Relaxed structures: ZnSnP2

Films of ZnSnP2 with (110) faces were cut to different thicknesses. Each has the bulk's composition, and bare surfaces. The in-plane lattice was held at the bulk's, and all atoms relaxed.

ZnSnP2 (I-42d), relaxed in LDA (VASP):
{"group": "I-42d", "cell": {"a": 5.58, "c": 11.198}, "sites": [["P", "8d", 0.2245, 0.25, 0.125], ["Sn", "4b", 0, 0, 0.5], ["Zn", "4a", 0, 0, 0]]}

The (110) surface of ZnSnP2 (I-42d), 3.9 Å film, relaxed in LDA (VASP):
8
Lattice="6.8496 -0.0097 0 -2.2949 6.4537 0 0 0 15.171" pbc="T T F"
P 2.333 5.408 6.318
P 0.268 2.403 6.485
Sn 6.579 0.081 7.194
Zn 2.215 3.381 7.387
Zn 3.362 0.154 7.784
Sn 5.432 3.308 7.977
P -0.879 5.629 8.686
P 3.481 2.181 8.853

The (110) surface of ZnSnP2 (I-42d), 5.9 Å film, relaxed in LDA (VASP):
12
Lattice="6.8496 -0.0097 0 -2.2949 6.4537 0 0 0 17.1405" pbc="T T F"
P 0.035 2.469 6.383
P 2.181 5.566 6.387
Sn 6.636 0.049 6.935
Zn 2.106 3.351 7.003
P 3.486 2.165 8.482
Sn -1.037 3.149 8.57
Zn 1.434 6.234 8.57
P -0.895 5.667 8.658
Zn 6.671 0.109 10.138
Sn 2.151 3.404 10.206
P -0.038 2.365 10.758
P 2.313 5.753 10.753

The (110) surface of ZnSnP2 (I-42d), 7.9 Å film, relaxed in LDA (VASP):
16
Lattice="6.8496 -0.0097 0 -2.2949 6.4537 0 0 0 19.1101" pbc="T T F"
P 0.038 2.469 6.397
P 2.182 5.595 6.369
Sn 6.607 0.072 7.031
Zn 2.075 3.412 7.048
Zn 1.309 6.368 8.426
P 3.44 2.257 8.486
Sn -1.072 3.167 8.526
P -0.933 5.667 8.707
P 2.492 5.662 10.403
P 0.015 2.262 10.624
Sn 2.353 3.162 10.584
Zn -2.116 6.373 10.684
Sn 3.182 0.077 12.079
Zn 5.5 3.407 12.062
P 3.463 2.465 12.713
P -1.243 5.6 12.741
